Relaxed structures from a DFT study of interstitial As in GaN (P63mc)

They can include metastable forms and reference structures, such as a clean host or a free molecule. Learned potentials proposed many of the starting structures, and made any amorphous part.

A periodic cell (AsGa36N36, charge -3), relaxed in r2SCAN:
73
Lattice="9.5516 0 0 4.7758 8.2719 0 0 0 10.3689" pbc="T T T"
Ga 6.356 1.8 0.023
Ga 4.758 4.567 0.032
Ga 6.352 7.331 0.026
Ga 9.55 7.337 0.013
Ga 3.083 1.817 0.1
Ga 11.073 4.502 0.111
N 10.389 2.247 1.516
As 8.992 0.293 1.798
N 12.731 6.866 1.788
N 6.243 1.909 1.943
N 8.003 4.612 1.885
N 3.324 1.795 2.028
N 4.808 4.547 1.969
N 6.603 7.223 1.957
N 9.641 7.354 1.967
N 11.118 4.619 2.05
Ga 1.678 0.872 2.569
Ga 4.838 0.893 2.63
Ga 9.503 3.52 2.618
Ga 3.163 3.655 2.58
Ga 6.409 3.719 2.585
Ga 4.896 6.366 2.59
Ga 8.119 6.369 2.587
Ga 11.165 6.401 2.633
Ga 7.875 1.739 3.025
N 4.779 6.432 4.546
N 1.595 0.929 4.55
N 4.769 0.914 4.586
N 3.196 3.683 4.557
N 6.341 3.717 4.582
N 7.998 6.423 4.552
N 11.156 6.455 4.584
N 9.61 3.734 4.651
N 7.866 0.943 4.834
Ga 6.385 7.35 5.133
Ga 3.176 1.849 5.182
Ga 9.547 1.867 5.184
Ga 4.76 4.608 5.207
Ga 7.974 4.587 5.191
Ga 11.179 4.619 5.208
Ga 9.567 7.356 5.213
Ga 12.738 7.36 5.187
Ga 6.278 1.892 5.286
N 3.173 1.837 7.131
N 9.551 1.823 7.138
N 7.931 4.585 7.138
N 6.367 7.319 7.078
N 12.727 7.305 7.145
N 6.285 1.865 7.191
N 4.749 4.575 7.157
N 11.157 4.584 7.154
N 9.546 7.351 7.152
Ga 1.593 0.881 7.729
Ga 7.91 0.91 7.69
Ga 9.544 3.672 7.748
Ga 4.731 0.912 7.841
Ga 3.163 3.658 7.833
Ga 6.345 3.682 7.821
Ga 4.782 6.415 7.762
Ga 7.95 6.424 7.776
Ga 11.125 6.403 7.798
N 1.622 0.835 9.62
N 7.863 0.883 9.587
N 9.507 3.667 9.648
N 6.35 3.66 9.747
N 4.798 6.368 9.68
N 7.962 6.425 9.699
N 11.09 6.361 9.715
N 4.726 0.908 9.766
N 3.154 3.651 9.778
Ga 9.553 1.772 10.259
Ga 7.96 4.59 10.339
Ga 12.715 7.27 10.266

A periodic cell (AsGa36N36, charge -1), relaxed in r2SCAN:
73
Lattice="9.5516 0 0 4.7758 8.2719 0 0 0 10.3689" pbc="T T T"
Ga 8.03 4.509 0.013
Ga 4.795 4.59 0.008
As 9.113 1.848 1.515
N 3.201 1.815 1.88
N 6.2 1.806 1.929
N 4.762 4.579 1.946
N 11.137 4.635 1.878
N 12.658 7.223 1.91
N 9.51 7.334 1.94
N 6.329 7.38 1.936
N 7.933 4.644 1.979
Ga 3.123 3.643 2.538
Ga 4.704 0.89 2.575
Ga 6.362 3.639 2.56
Ga 4.745 6.424 2.56
Ga 11.093 6.404 2.561
Ga 7.904 6.451 2.576
Ga 7.639 0.707 2.657
Ga 1.795 0.838 2.746
Ga 9.578 3.967 2.79
N 10.164 2.208 2.987
N 4.797 0.906 4.521
N 7.927 0.892 4.55
N 3.173 3.665 4.499
N 6.36 3.673 4.517
N 4.776 6.417 4.514
N 7.958 6.444 4.521
N 11.148 6.459 4.511
N 1.74 0.799 4.73
N 9.52 3.883 4.755
Ga 9.617 1.882 4.897
Ga 4.763 4.578 5.147
Ga 3.249 1.847 5.195
Ga 6.363 1.848 5.158
Ga 11.198 4.65 5.198
Ga 7.881 4.654 5.22
Ga 6.374 7.27 5.217
Ga 9.544 7.346 5.173
Ga 12.748 7.335 5.161
N 9.572 1.833 7.03
N 6.354 1.849 7.088
N 3.246 1.863 7.118
N 4.781 4.584 7.111
N 7.905 4.613 7.139
N 11.211 4.624 7.116
N 6.37 7.275 7.138
N 9.544 7.336 7.126
N 12.747 7.321 7.089
Ga 1.649 0.881 7.567
Ga 7.953 0.909 7.612
Ga 9.562 3.719 7.565
Ga 4.799 0.906 7.767
Ga 3.204 3.676 7.778
Ga 6.36 3.667 7.787
Ga 4.771 6.411 7.774
Ga 7.961 6.414 7.824
Ga 11.153 6.443 7.768
N 1.739 0.85 9.511
N 7.936 0.884 9.54
N 9.602 3.756 9.496
N 4.815 0.899 9.7
N 3.207 3.671 9.723
N 6.384 3.664 9.733
N 4.786 6.428 9.723
N 11.154 6.448 9.701
Ga 9.675 1.83 9.77
N 7.971 6.396 9.76
Ga 3.216 1.813 10.311
Ga 6.413 1.818 10.346
Ga 11.143 4.599 10.304
Ga 6.374 7.374 10.341
Ga 12.751 7.377 10.331
Ga 9.556 7.342 10.355

A periodic cell (AsGa36N36, charge +1), relaxed in r2SCAN:
73
Lattice="9.5516 0 0 4.7758 8.2719 0 0 0 10.3689" pbc="T T T"
Ga 6.27 1.839 0.002
Ga 7.944 4.683 0.016
Ga 6.418 7.255 0.046
Ga 3.221 1.865 0.058
As 9.745 1.018 0.605
N 4.8 4.585 1.936
N 11.163 4.567 1.938
N 9.578 7.34 1.947
N 3.231 1.822 2.003
N 6.432 1.817 1.951
N 8.011 4.562 1.953
N 6.443 7.306 2.019
N 12.736 7.333 1.986
N 9.706 1.788 2.303
Ga 4.824 0.894 2.596
Ga 3.215 3.668 2.594
Ga 6.39 3.671 2.566
Ga 9.603 3.683 2.636
Ga 4.806 6.42 2.592
Ga 8.025 6.403 2.625
Ga 11.153 6.412 2.573
Ga 7.958 0.868 2.706
Ga 1.771 0.832 2.802
N 4.781 0.912 4.537
N 3.211 3.67 4.54
N 6.375 3.693 4.502
N 4.811 6.431 4.541
N 11.147 6.437 4.515
N 7.967 0.923 4.637
N 9.569 3.688 4.603
N 7.987 6.45 4.562
N 1.634 0.908 4.705
Ga 6.333 1.876 5.138
Ga 7.943 4.617 5.144
Ga 11.196 4.619 5.147
Ga 12.752 7.301 5.143
Ga 3.23 1.854 5.243
Ga 9.572 1.852 5.221
Ga 4.79 4.599 5.181
Ga 6.389 7.326 5.244
Ga 9.58 7.357 5.202
N 6.272 1.897 7.05
N 4.772 4.603 7.132
N 11.215 4.647 7.077
N 7.895 4.66 7.072
N 12.746 7.29 7.065
N 3.166 1.853 7.179
N 6.356 7.378 7.184
N 9.564 7.367 7.156
N 9.493 1.896 7.304
Ga 7.77 0.829 7.528
Ga 9.567 3.914 7.567
Ga 1.6 0.929 7.826
Ga 4.757 0.935 7.806
Ga 3.192 3.687 7.79
Ga 6.352 3.698 7.757
Ga 4.778 6.43 7.783
Ga 7.956 6.468 7.789
Ga 11.16 6.452 7.806
N 7.575 0.839 9.415
Ga 8.9 2.271 9.38
N 9.512 4.02 9.498
N 4.726 0.926 9.745
N 3.179 3.676 9.74
N 6.391 3.682 9.725
N 4.795 6.418 9.721
N 11.181 6.447 9.747
N 7.986 6.461 9.728
N 1.76 0.835 9.802
Ga 4.766 4.602 10.36
Ga 11.146 4.614 10.353
Ga 9.581 7.362 10.366
Ga 12.773 7.407 10.364

A periodic cell (AsGa36N36, charge +3), relaxed in r2SCAN:
73
Lattice="9.5516 0 0 4.7758 8.2719 0 0 0 10.3689" pbc="T T T"
Ga 3.204 1.877 0.025
As 9.802 0.504 0.985
N 6.395 1.864 1.945
N 4.787 4.62 1.934
N 7.964 4.616 1.937
N 11.142 4.598 1.94
N 9.542 7.38 1.937
N 6.317 7.485 1.92
N 3.23 1.88 1.972
N 12.698 7.373 1.972
N 9.641 1.794 2.233
Ga 4.81 0.94 2.589
Ga 3.202 3.72 2.596
Ga 6.364 3.7 2.584
Ga 9.564 3.732 2.609
Ga 4.734 6.402 2.629
Ga 11.103 6.429 2.593
Ga 7.994 6.451 2.583
Ga 7.843 0.922 2.752
Ga 1.831 1.018 2.896
N 4.776 0.943 4.531
N 3.192 3.697 4.536
N 6.361 3.701 4.518
N 4.782 6.451 4.549
N 7.951 6.473 4.514
N 11.132 6.453 4.525
N 9.55 3.696 4.564
N 1.622 0.943 4.749
N 7.948 0.939 4.653
Ga 7.936 4.626 5.132
Ga 3.255 1.899 5.249
Ga 6.329 1.889 5.187
Ga 9.537 1.882 5.218
Ga 4.779 4.606 5.185
Ga 11.165 4.625 5.151
Ga 6.368 7.327 5.214
Ga 12.724 7.332 5.174
Ga 9.557 7.384 5.168
N 6.305 1.88 7.113
N 4.767 4.596 7.128
N 7.915 4.632 7.072
N 11.178 4.632 7.09
N 12.73 7.323 7.106
N 9.556 7.377 7.12
N 3.199 1.867 7.18
N 6.364 7.328 7.166
N 9.528 1.873 7.274
Ga 1.65 0.89 7.627
Ga 7.816 0.864 7.623
Ga 9.547 3.868 7.633
Ga 7.993 6.437 7.728
Ga 4.77 0.928 7.805
Ga 3.183 3.706 7.79
Ga 6.355 3.7 7.768
Ga 4.751 6.414 7.752
Ga 11.136 6.446 7.761
Ga 9.45 1.976 9.386
N 7.868 0.918 9.595
N 9.559 3.798 9.621
N 4.76 0.933 9.749
N 3.176 3.685 9.735
N 6.378 3.693 9.72
N 4.77 6.412 9.703
N 8.046 6.398 9.683
N 11.143 6.436 9.713
N 1.576 0.932 9.775
Ga 6.458 7.182 10.174
Ga 12.698 7.337 10.324
Ga 6.355 1.863 10.361
Ga 4.774 4.582 10.36
Ga 7.968 4.578 10.362
Ga 11.154 4.609 10.365
Ga 9.582 7.373 10.366

A periodic cell (AsGa36N36, charge -2, atomic moments summing to 0.7 μB), relaxed in r2SCAN:
73
Lattice="9.5516 0 0 4.7758 8.2719 0 0 0 10.3689" pbc="T T T"
Ga 6.364 1.806 0.016
Ga 4.758 4.579 0.019
Ga 6.372 7.322 0.018
Ga 9.56 7.331 0.009
Ga 3.125 1.813 0.078
Ga 11.097 4.532 0.079
N 10.347 2.26 1.595
As 9.037 0.339 1.814
N 12.733 6.934 1.796
N 6.215 1.918 1.948
N 7.996 4.564 1.924
N 6.584 7.205 1.949
N 3.314 1.795 2.008
N 4.785 4.563 1.956
N 11.15 4.654 2.017
N 9.625 7.342 1.966
Ga 1.698 0.869 2.589
Ga 4.809 0.88 2.63
Ga 3.159 3.649 2.573
Ga 9.576 3.613 2.598
Ga 6.355 3.734 2.584
Ga 4.876 6.373 2.594
Ga 8.101 6.357 2.592
Ga 11.172 6.424 2.628
Ga 7.778 1.659 3.014
N 3.186 3.673 4.549
N 4.778 6.432 4.547
N 1.604 0.916 4.559
N 4.767 0.907 4.584
N 6.339 3.703 4.57
N 9.578 3.687 4.592
N 7.995 6.41 4.552
N 11.15 6.445 4.579
N 7.865 0.966 4.814
Ga 6.387 7.339 5.148
Ga 3.178 1.843 5.193
Ga 9.565 1.841 5.208
Ga 4.75 4.605 5.203
Ga 7.963 4.579 5.191
Ga 11.16 4.599 5.189
Ga 9.561 7.349 5.212
Ga 12.736 7.36 5.182
Ga 6.263 1.889 5.302
N 3.176 1.832 7.139
N 9.557 1.818 7.147
N 7.937 4.575 7.133
N 11.145 4.576 7.133
N 6.373 7.319 7.095
N 9.543 7.347 7.149
N 12.728 7.315 7.133
N 6.292 1.862 7.198
N 4.751 4.577 7.151
Ga 7.915 0.91 7.706
Ga 1.601 0.879 7.755
Ga 4.737 0.905 7.837
Ga 3.163 3.657 7.82
Ga 6.345 3.683 7.822
Ga 9.544 3.667 7.759
Ga 4.78 6.42 7.76
Ga 7.956 6.413 7.778
Ga 11.128 6.403 7.777
N 7.879 0.894 9.601
N 1.633 0.846 9.654
N 9.522 3.67 9.663
N 4.799 6.386 9.682
N 7.974 6.409 9.708
N 11.104 6.372 9.696
N 4.747 0.901 9.763
N 3.162 3.65 9.766
N 6.354 3.665 9.752
Ga 9.572 1.788 10.28
Ga 12.717 7.287 10.265
Ga 7.967 4.577 10.354

A periodic cell (AsGa36N36, atomic moments summing to 0.6 μB), relaxed in r2SCAN:
73
Lattice="9.5516 0 0 4.7758 8.2719 0 0 0 10.3689" pbc="T T T"
Ga 4.786 4.599 0.002
As 9.218 1.652 1.522
N 3.215 1.825 1.888
N 6.23 1.826 1.912
N 4.776 4.591 1.942
N 7.969 4.566 1.942
N 11.152 4.621 1.886
N 12.664 7.236 1.912
N 9.52 7.328 1.935
N 6.353 7.369 1.94
Ga 3.155 3.654 2.547
Ga 4.726 0.894 2.565
Ga 6.355 3.65 2.569
Ga 4.752 6.43 2.568
Ga 7.928 6.41 2.556
Ga 11.103 6.396 2.564
Ga 7.594 0.706 2.691
Ga 1.865 0.818 2.787
Ga 9.605 3.956 2.787
N 10.125 2.161 2.967
N 4.8 0.909 4.512
N 3.181 3.671 4.503
N 6.364 3.675 4.517
N 4.777 6.425 4.516
N 7.96 6.43 4.501
N 11.151 6.455 4.512
N 7.923 0.894 4.564
N 1.742 0.809 4.734
N 9.535 3.854 4.734
Ga 9.61 1.867 4.93
Ga 3.261 1.859 5.203
Ga 6.358 1.853 5.174
Ga 4.768 4.587 5.154
Ga 7.894 4.643 5.212
Ga 11.203 4.647 5.204
Ga 6.38 7.266 5.213
Ga 9.545 7.345 5.16
Ga 12.748 7.33 5.173
N 9.564 1.839 7.063
N 3.24 1.867 7.122
N 6.347 1.852 7.1
N 4.777 4.591 7.113
N 7.906 4.62 7.133
N 11.201 4.623 7.122
N 6.367 7.285 7.133
N 9.541 7.342 7.114
N 12.741 7.321 7.099
Ga 1.649 0.883 7.575
Ga 7.938 0.903 7.619
Ga 9.554 3.734 7.574
Ga 4.789 0.907 7.765
Ga 3.201 3.682 7.78
Ga 6.354 3.674 7.777
Ga 4.771 6.417 7.776
Ga 7.958 6.428 7.808
Ga 11.143 6.445 7.765
N 1.698 0.878 9.529
N 9.573 3.783 9.527
N 7.926 0.896 9.562
N 4.793 0.905 9.7
Ga 9.634 1.88 9.704
N 3.197 3.679 9.725
N 6.376 3.672 9.726
N 4.779 6.437 9.725
N 7.959 6.428 9.749
N 11.143 6.45 9.7
Ga 3.197 1.826 10.312
Ga 6.381 1.824 10.325
Ga 7.992 4.567 10.337
Ga 11.143 4.607 10.311
Ga 6.364 7.388 10.336
Ga 12.734 7.367 10.324
Ga 9.554 7.35 10.351

A periodic cell (AsGa36N36, charge +2, atomic moments summing to 0.7 μB), relaxed in r2SCAN:
73
Lattice="9.5516 0 0 4.7758 8.2719 0 0 0 10.3689" pbc="T T T"
Ga 3.193 1.87 0.012
Ga 9.558 7.362 0
As 9.61 0.891 0.893
N 6.396 1.84 1.945
N 4.785 4.604 1.938
N 7.987 4.572 1.939
N 11.147 4.582 1.937
N 9.564 7.353 1.942
N 3.202 1.841 1.966
N 6.423 7.35 1.986
N 12.718 7.37 1.967
N 9.636 1.809 2.433
Ga 4.798 0.914 2.577
Ga 3.201 3.687 2.587
Ga 6.37 3.687 2.575
Ga 4.789 6.429 2.59
Ga 8.012 6.407 2.596
Ga 11.128 6.42 2.581
Ga 9.573 3.735 2.651
Ga 1.808 0.857 2.837
Ga 7.823 0.882 2.795
N 4.783 0.925 4.524
N 3.202 3.686 4.529
N 6.368 3.696 4.514
N 4.794 6.443 4.531
N 11.146 6.45 4.519
N 7.979 6.452 4.535
N 9.561 3.708 4.606
N 1.644 0.913 4.724
N 7.942 0.925 4.69
Ga 3.25 1.88 5.222
Ga 6.318 1.89 5.184
Ga 9.569 1.865 5.184
Ga 4.785 4.607 5.179
Ga 7.936 4.624 5.15
Ga 11.186 4.627 5.151
Ga 6.384 7.309 5.213
Ga 12.744 7.305 5.176
Ga 9.566 7.368 5.184
N 6.296 1.888 7.104
N 4.772 4.607 7.13
N 7.9 4.65 7.084
N 11.196 4.642 7.084
N 6.36 7.335 7.15
N 12.74 7.305 7.101
N 9.554 7.372 7.139
N 3.208 1.872 7.154
N 9.529 1.883 7.246
Ga 7.819 0.859 7.561
Ga 9.55 3.889 7.585
Ga 1.662 0.891 7.65
Ga 4.768 0.93 7.808
Ga 3.191 3.702 7.785
Ga 6.353 3.702 7.775
Ga 4.772 6.426 7.782
Ga 11.142 6.449 7.776
Ga 7.964 6.455 7.777
Ga 9.419 2.031 9.332
N 7.806 0.885 9.512
N 9.545 3.866 9.561
N 1.627 0.938 9.675
N 4.756 0.929 9.75
N 3.18 3.691 9.733
N 6.375 3.689 9.727
N 4.778 6.435 9.729
N 7.976 6.443 9.721
N 11.136 6.437 9.723
Ga 6.349 1.852 10.35
Ga 6.405 7.297 10.347
Ga 12.707 7.337 10.323
Ga 4.776 4.599 10.365
Ga 7.957 4.611 10.359
Ga 11.146 4.606 10.356

A periodic cell (AsGa36N36, charge +3), relaxed in r2SCAN:
73
Lattice="9.5516 0 0 4.7758 8.2719 0 0 0 10.3689" pbc="T T T"
Ga 11.184 4.592 0.013
Ga 12.762 7.327 0.003
Ga 9.578 7.352 0
As 8.437 2.547 1.004
N 3.195 1.826 1.94
N 8.021 4.541 1.948
N 4.8 4.581 1.937
N 6.383 7.345 1.94
N 9.578 7.336 1.94
N 6.422 1.805 1.954
N 11.185 4.591 1.963
N 12.767 7.332 1.955
N 9.535 1.877 2.236
Ga 1.655 0.886 2.616
Ga 4.767 0.885 2.592
Ga 3.222 3.665 2.592
Ga 6.335 3.682 2.638
Ga 4.801 6.406 2.59
Ga 11.17 6.428 2.59
Ga 7.987 6.457 2.59
Ga 7.904 0.75 2.809
Ga 9.695 3.826 2.842
N 4.804 0.905 4.522
N 3.212 3.674 4.529
N 4.797 6.415 4.526
N 7.992 6.419 4.522
N 11.168 6.424 4.532
N 1.615 0.909 4.566
N 6.389 3.67 4.555
N 7.976 0.892 4.689
N 9.586 3.688 4.711
Ga 3.227 1.845 5.145
Ga 6.387 7.317 5.141
Ga 6.352 1.845 5.196
Ga 9.595 1.816 5.223
Ga 4.79 4.591 5.19
Ga 7.945 4.614 5.205
Ga 11.227 4.619 5.223
Ga 9.583 7.341 5.173
Ga 12.763 7.281 5.21
N 3.241 1.849 7.084
N 6.352 1.845 7.132
N 4.783 4.586 7.133
N 7.944 4.604 7.145
N 6.385 7.29 7.08
N 9.577 7.339 7.124
N 12.751 7.289 7.139
N 11.193 4.604 7.154
N 9.587 1.811 7.274
Ga 1.768 0.813 7.63
Ga 7.871 0.838 7.637
Ga 9.568 3.776 7.643
Ga 7.981 6.443 7.748
Ga 4.783 0.9 7.754
Ga 3.213 3.663 7.782
Ga 6.357 3.676 7.759
Ga 4.799 6.408 7.777
Ga 11.155 6.425 7.805
Ga 9.668 1.749 9.374
N 1.706 0.856 9.618
N 4.758 0.898 9.706
N 7.949 0.874 9.653
N 3.195 3.663 9.731
N 6.362 3.684 9.713
N 9.576 3.691 9.697
N 4.799 6.433 9.728
N 7.976 6.49 9.7
N 11.159 6.425 9.751
Ga 6.283 1.818 10.274
Ga 7.914 4.716 10.252
Ga 3.191 1.839 10.363
Ga 4.772 4.599 10.363
Ga 6.368 7.358 10.363

A periodic cell (AsGa36N36, charge +1), relaxed in r2SCAN:
73
Lattice="9.5516 0 0 4.7758 8.2719 0 0 0 10.3689" pbc="T T T"
Ga 3.157 1.83 0.015
Ga 9.513 1.875 0.017
Ga 11.251 4.582 0.018
Ga 12.753 7.343 0.012
Ga 6.374 7.353 0.002
Ga 9.578 7.423 0.032
Ga 6.313 1.72 0.067
Ga 4.742 4.605 0.079
As 7.754 3.758 0.609
N 3.154 1.805 1.964
N 6.289 1.772 2.038
N 9.548 1.798 2.008
N 4.726 4.563 2.024
N 11.081 4.556 1.967
N 6.344 7.307 1.955
N 9.497 7.298 1.967
N 12.709 7.324 1.955
N 7.808 4.528 2.313
Ga 1.579 0.879 2.591
Ga 4.707 0.864 2.641
Ga 7.926 0.887 2.613
Ga 3.135 3.632 2.615
Ga 4.742 6.409 2.616
Ga 11.118 6.41 2.581
Ga 9.551 3.608 2.717
Ga 7.906 6.422 2.65
Ga 6.188 3.572 2.821
N 1.593 0.902 4.534
N 11.141 6.432 4.516
N 4.753 0.916 4.577
N 7.929 0.9 4.561
N 3.188 3.651 4.556
N 4.754 6.412 4.56
N 7.946 6.428 4.617
N 6.334 3.651 4.723
N 9.552 3.662 4.651
Ga 3.162 1.823 5.216
Ga 9.54 1.769 5.16
Ga 7.948 4.593 5.237
Ga 11.184 4.615 5.152
Ga 12.723 7.34 5.199
Ga 6.321 7.359 5.169
Ga 9.573 7.355 5.16
Ga 6.35 1.795 5.261
Ga 4.737 4.596 5.261
N 9.537 1.759 7.086
N 11.233 4.634 7.066
N 6.292 7.391 7.1
N 9.61 7.396 7.088
N 3.168 1.836 7.17
N 6.372 1.844 7.2
N 4.788 4.596 7.197
N 12.736 7.345 7.151
N 8.008 4.633 7.318
Ga 9.736 3.569 7.548
Ga 7.939 6.655 7.588
Ga 1.571 0.925 7.822
Ga 4.774 0.932 7.808
Ga 7.95 0.899 7.804
Ga 3.198 3.675 7.821
Ga 6.35 3.667 7.838
Ga 4.763 6.429 7.811
Ga 11.155 6.437 7.774
N 9.949 3.579 9.435
Ga 8.617 5.008 9.389
N 8.013 6.761 9.519
N 4.747 0.926 9.745
N 7.939 0.887 9.742
N 11.136 6.426 9.744
N 1.556 0.918 9.762
N 6.191 3.563 9.815
N 3.24 3.665 9.761
N 4.792 6.416 9.762

A periodic cell (AsGa70N70, charge -1), relaxed in r2SCAN:
141
Lattice="9.5516 5.5146 -5.1844 3.1839 11.0292 5.1844 11.1435 -2.7573 5.1844" pbc="T T T"
N 7.837 4.426 -3.253
N 11.153 4.617 -3.232
Ga 6.273 3.569 -2.59
Ga 9.53 3.716 -2.606
Ga 7.56 6.183 -2.495
Ga 11.448 6.352 -2.413
N 10.267 7.746 -2.188
N 1.705 0.89 -0.802
N 12.751 3.647 -0.674
N 9.548 3.681 -0.655
N 15.91 3.676 -0.671
N 14.385 6.436 -0.652
N 11.164 11.998 -0.652
N 6.347 3.663 -0.637
N 7.903 6.396 -0.615
N 12.722 9.188 -0.637
N 11.323 6.292 -0.457
N 9.504 9.416 -0.463
Ga 9.627 7.396 -0.286
Ga 3.21 1.834 -0.023
Ga 6.376 1.831 0
Ga 9.539 1.842 -0.046
Ga 12.756 1.834 -0.049
Ga 4.761 4.591 0.011
Ga 7.956 4.575 0.022
Ga 14.321 4.596 -0.025
Ga 17.511 4.585 -0.011
Ga 6.347 7.359 0.009
Ga 12.804 7.355 0.047
Ga 15.965 7.351 -0.006
Ga 14.32 10.11 -0.015
Ga 7.884 10.187 0.05
Ga 11.169 10.169 0.044
Ga 12.748 12.907 -0.011
Ga 11.165 4.507 0.059
As 20.242 4.589 1.633
N 9.551 7.357 1.83
N 4.781 -0.922 1.924
N 3.318 1.83 1.911
N 6.424 1.845 1.945
N 9.534 1.848 1.894
N 15.877 1.814 1.938
N 12.753 1.856 1.89
N 14.239 4.605 1.923
N 17.288 4.559 1.94
N 15.943 7.351 1.944
N 14.327 10.116 1.939
N 17.484 10.151 1.922
N 9.518 12.799 1.923
N 12.742 12.892 1.94
N 15.913 12.87 1.919
N 4.754 4.587 1.959
N 7.946 4.587 1.961
N 11.102 4.556 1.992
N 6.351 7.349 1.952
N 12.758 7.372 1.983
N 19.099 7.446 1.979
N 7.903 10.107 1.986
N 11.165 10.127 1.98
Ga 11.146 0.977 2.466
Ga 11.118 6.441 2.51
Ga 7.982 6.451 2.527
Ga 9.538 9.172 2.506
Ga 4.864 0.914 2.577
Ga 7.99 0.91 2.584
Ga 14.296 0.906 2.576
Ga 15.768 3.649 2.595
Ga 3.131 3.654 2.587
Ga 6.352 3.68 2.589
Ga 9.52 3.657 2.613
Ga 12.695 3.675 2.596
Ga 4.767 6.425 2.584
Ga 14.341 6.433 2.571
Ga 17.55 6.397 2.569
Ga 6.337 9.176 2.6
Ga 12.743 9.201 2.596
Ga 15.922 9.192 2.565
Ga 19.073 9.264 2.575
Ga 7.938 11.926 2.591
Ga 11.146 11.964 2.571
Ga 14.324 11.956 2.566
Ga 17.508 11.974 2.55
Ga 15.926 14.692 2.564
Ga 20.761 6.759 2.778
N 9.491 -1.869 4.393
N 11.183 1.002 4.376
N 8 0.909 4.538
N 14.321 0.917 4.53
N 6.363 3.675 4.539
N 12.735 3.696 4.535
N 15.889 3.668 4.548
N 4.768 6.435 4.535
N 7.958 6.435 4.498
N 11.129 6.431 4.486
N 14.327 6.43 4.514
N 17.512 6.428 4.526
N 3.188 9.23 4.531
N 6.345 9.192 4.548
N 9.539 9.185 4.484
N 12.73 9.193 4.542
N 15.918 9.194 4.521
N 19.079 9.242 4.523
N 7.981 11.945 4.531
N 11.139 11.956 4.513
N 14.328 11.95 4.521
N 17.518 11.962 4.495
N 20.686 11.956 4.514
N 9.541 3.651 4.556
Ga 11.213 -0.92 4.681
Ga 12.721 7.335 5.124
Ga 15.916 7.341 5.131
Ga 9.547 7.354 5.131
Ga 7.956 10.102 5.148
Ga 11.116 10.115 5.124
Ga 17.507 10.145 5.138
Ga 9.608 1.79 5.211
Ga 12.734 1.857 5.159
Ga 7.958 4.6 5.157
Ga 11.127 4.603 5.155
Ga 14.316 4.609 5.185
Ga 6.368 7.349 5.152
Ga 14.323 10.111 5.15
Ga 20.688 10.12 5.16
Ga 4.766 10.159 5.182
Ga 19.101 12.874 5.163
Ga 22.275 12.886 5.166
N 12.785 1.964 7.097
N 11.138 4.63 7.115
N 14.352 4.644 7.13
N 12.73 7.338 7.072
N 15.918 7.334 7.075
N 9.55 7.365 7.089
N 11.115 10.124 7.072
N 14.329 10.112 7.112
N 17.529 10.124 7.079
Ga 15.97 9.165 7.644
Ga 11.135 6.457 7.748
Ga 9.548 9.19 7.748
Ga 12.686 9.173 7.657
Ga 12.76 3.764 7.761
Ga 14.328 6.471 7.759
